Relaxed structures: CoTe2

In CoTe2, every Te atom was replaced by S or Se. Each began in the structure of CoTe2, and the atoms and the lattice relaxed within its symmetry.

CoTe2 (Pa-3), relaxed in PBEsol (Quantum ESPRESSO):
{"group": "Pa-3", "cell": {"a": 6.23}, "sites": [["Co", "4b", 0, 0, 0.5], ["Te", "8c", 0.136, 0.136, 0.136]]}

CoSe2 (Pa-3), spin-polarized, relaxed in PBEsol (Quantum ESPRESSO):
{"group": "Pa-3", "cell": {"a": 5.727}, "sites": [["Co", "4b", 0, 0, 0.5], ["Se", "8c", 0.129, 0.129, 0.129]]}

CoSe2 (Pa-3), held on the lattice of CoTe2, spin-polarized, relaxed in PBEsol (Quantum ESPRESSO):
{"group": "Pa-3", "cell": {"a": 6.23}, "sites": [["Co", "4b", 0, 0, 0.5], ["Se", "8c", 0.1179, 0.1179, 0.1179]]}
